Eu2CoAu8 (P4/mmm)

The starting structure is that of Dy2CoGa8 (P4/mmm), with Dy replaced by Eu, and Ga replaced by Au.

Method
VASP relaxed the atoms and the lattice in PBE+U, with PBE PAW potentials (Co, Eu, Au), a 520 eV cutoff, Gaussian smearing of 0.1 eV, U = 6 eV on Eu f and 7×7×2 k-points along the computed cell's own vectors. The spins are collinear and spin–orbit coupling is left out, so no moment has an orbital part. An atom's moment is the part within a sphere round it, so the atoms' moments needn't add up to the cell's. In a test, such moments on V to Ni lay typically 0.2 to 0.4 μB from measured ordered moments. In a test, a search of spin orders like the one below ended with antiparallel spins for three in four known antiferromagnets, and with parallel ones for seven in eight ferromagnets.

Computing times, on virtual CPUs of a shared Intel Xeon server
Method | k-points | Work | Runs | Total CPU time
PBE+U (VASP) | 7×7×2 | 1 cell of 11 atoms, relaxed | 7 | 93 h
A total includes any relaxation, mostly from another method's geometry, and further runs for band edges, spin states, other properties or references, whose cells and meshes can differ.

The atoms moved far, or the cell changed much in shape, as it relaxed. So its bonds may not be those of the starting structure. The PBE+U formation energy is against the pure elements, each relaxed by the same method, and has no fitted corrections. In a test on known compounds, such values lay typically 0.05 eV per atom from measured enthalpies, and over 0.18 in one case of ten. It doesn't show whether the crystal is stable against other compounds.

Structure
The crystal is tetragonal (P4/mmm). Its 11-atom cell in JSON:
{"lattice_angstrom": [[4.0562, 0.0, 0.0], [0.0, 4.0562, 0.0], [0.0, 0.0, 15.0642]], "species": ["Co", "Eu", "Eu", "Au", "Au", "Au", "Au", "Au", "Au", "Au", "Au"], "fractional": [[0.0, 0.0, 0.0], [0.0, 0.0, 0.6706], [0.0, 0.0, 0.3294], [0.5, 0.0, 0.891], [0.0, 0.5, 0.891], [0.5, 0.0, 0.109], [0.0, 0.5, 0.109], [0.5, 0.0, 0.5], [0.0, 0.5, 0.5], [0.5, 0.5, 0.7541], [0.5, 0.5, 0.2459]]}

Spin moments in μB, in the same order of atoms:
PBE+U: −1.83 6.74 6.74 −0.01 −0.01 −0.01 −0.01 0.00 0.00 −0.01 −0.01

Results
Net spin moment of the 11-atom cell: PBE+U gives 12.37 μB
Formation energy: PBE+U gives −0.223 eV/atom
Volume: PBE+U gives 22.53 Å³ per atom

In PBE+U the state given has antiparallel spins that don't cancel, and no gap or one of under 0.1 eV. Its spins started with sizes of 2.5 μB on Co and 7 μB on Eu. The crystal was first relaxed from a start with the spin of Eu opposed to those of the 3d metals, and one other pattern of signs was then tried at that geometry. The first state is the one given. The other had parallel spins, with a net moment of 14.09 μB for this cell, and lay 143 meV per atom of Co or Eu above it. An order that wasn't tried may lie lower. The relaxation kept the symmetry of the atoms and their starting spins. Any distortions of under 0.02 Å were then averaged out.